Relaxed structures: La2YLuO6

In La2YLuO6, one La atom in 8 was replaced by Sr, Ba or Eu. All runs used one cell of 40 atoms, in which the atoms and the lattice relaxed.

La2YLuO6 (P21/c), relaxed in PBEsol:
{"group": "P2_1/c", "cell": {"a": 5.81, "b": 6.01, "c": 10.2, "beta": 124.62}, "sites": [["La", "4e", 0.2338, 0.0504, 0.2504], ["Lu", "2c", 0, 0, 0.5], ["O", "4e", 0.1233, 0.1983, 0.931], ["O", "4e", 0.2356, 0.6942, 0.9326], ["O", "4e", 0.3744, 0.0565, 0.7472], ["Y", "2b", 0.5, 0, 0]]}

Sr substituting for La in La2YLuO6 (P21/c), 1 in 8, spin-polarized, relaxed in PBEsol:
40
Lattice="-5.8193 -6.0103 0.0076 -5.8149 6.0061 0.0035 0.008 0.0029 -8.3894" pbc="T T T"
Y -8.722 0.003 -8.373
Y -2.912 0.002 -8.381
Lu -5.815 2.987 -8.371
O -3.958 1.931 -7.957
O -4.729 4.838 -7.862
O -4.065 -4.189 -7.791
O -4.623 -1.266 -7.832
La -5.706 -5.712 -6.28
O -6.535 -3.343 -6.308
La -8.794 -2.714 -6.302
La -3.018 -2.681 -6.277
O -8.118 -0.395 -6.251
O -2.171 -0.306 -6.265
Sr -5.77 0.246 -6.28
O -6.548 2.717 -6.323
O -9.842 1.802 -4.754
O -4.601 -1.228 -4.709
O -3.936 1.886 -4.679
O -4.709 4.869 -4.694
Y -5.812 -3.01 -4.176
Lu -8.732 -0.01 -4.185
Lu -2.916 0.01 -4.198
Y -5.81 2.978 -4.222
O -7.574 -1.782 -3.574
O -1.769 -1.799 -3.622
O -6.998 1.186 -3.598
O -1.147 1.163 -3.625
O -5.079 -2.691 -2.061
La -5.926 -0.313 -2.099
O -9.467 0.333 -2.107
O -3.648 0.322 -2.121
La -8.609 2.705 -2.103
La -2.84 2.691 -2.077
O -5.096 3.325 -2.079
La -5.909 5.67 -2.1
O -6.934 -4.815 -0.57
O -7.547 -1.82 -0.554
O -6.965 1.216 -0.607
O -7.545 4.192 -0.592
Lu -5.803 -3.013 0

Ba substituting for La in La2YLuO6 (P21/c), 1 in 8, spin-polarized, relaxed in PBEsol:
40
Lattice="-5.8396 -6.0134 0.0087 -5.8436 6.0172 0.0034 0.0087 0.0037 -8.4154" pbc="T T T"
Lu -5.837 3.005 -8.409
O -3.966 1.945 -8.002
O -4.558 -1.337 -7.89
O -4.8 4.877 -7.946
O -4.091 -4.212 -7.797
La -5.702 -5.728 -6.295
O -6.544 -3.316 -6.326
La -8.801 -2.758 -6.326
La -3.035 -2.684 -6.294
O -8.307 -0.421 -6.267
O -2.182 -0.264 -6.287
Ba -5.831 0.204 -6.311
O -6.567 2.816 -6.343
O -9.888 1.801 -4.773
O -4.54 -1.296 -4.704
O -3.933 1.911 -4.663
O -4.791 4.919 -4.63
Y -5.824 -3.031 -4.17
Lu -8.799 -0.011 -4.17
Lu -2.905 0.015 -4.202
Y -5.831 2.989 -4.226
O -7.577 -1.759 -3.588
O -1.753 -1.787 -3.613
O -7.047 1.2 -3.608
O -1.159 1.178 -3.615
O -5.095 -2.687 -2.068
La -5.961 -0.3 -2.101
O -3.674 0.326 -2.129
O -9.517 0.356 -2.11
La -8.644 2.734 -2.113
La -2.845 2.692 -2.088
O -5.106 3.316 -2.087
La -5.936 5.667 -2.115
O -6.969 -4.803 -0.598
O -7.012 1.226 -0.6
O -7.559 4.214 -0.623
O -7.55 -1.799 -0.543
Lu -5.816 -3.041 -0.018
Y -8.799 -0.003 -0.008
Y -2.906 0.003 -0.006

Eu substituting for La in La2YLuO6 (P21/c), 1 in 8, spin-polarized, relaxed in PBEsol:
40
Lattice="-5.7954 -6.0008 0.0063 -5.7969 6.0023 0.0049 0.008 0.001 -8.3803" pbc="T T T"
Lu -5.789 -2.981 -8.363
Y -8.661 0.007 -8.352
Y -2.907 0.001 -8.368
Lu -5.793 2.991 -8.368
O -4.027 -4.157 -7.815
O -4.72 -1.147 -7.756
O -4.043 1.828 -7.799
O -4.661 4.808 -7.797
La -5.696 -5.694 -6.283
O -6.532 -3.36 -6.3
La -8.786 -2.693 -6.281
La -2.975 -2.698 -6.283
O -2.147 -0.353 -6.258
O -7.871 -0.336 -6.253
Eu -5.664 0.322 -6.261
O -6.526 2.612 -6.306
O -10.423 -1.178 -4.771
O -4.692 -1.123 -4.773
O -9.804 1.813 -4.76
O -4.02 1.797 -4.785
Y -5.795 -2.988 -4.192
Lu -8.672 0.002 -4.201
Lu -2.903 0.002 -4.193
Y -5.794 2.996 -4.195
O -7.584 -1.815 -3.6
O -1.796 -1.821 -3.635
O -6.942 1.179 -3.606
O -1.141 1.169 -3.623
O -5.056 -2.653 -2.063
La -5.895 -0.297 -2.1
O -9.423 0.327 -2.11
O -3.632 0.336 -2.114
La -8.587 2.683 -2.083
La -2.802 2.7 -2.086
O -5.068 3.341 -2.069
La -5.883 5.708 -2.083
O -6.909 -4.81 -0.555
O -7.56 -1.839 -0.558
O -6.926 1.213 -0.613
O -7.568 4.159 -0.533
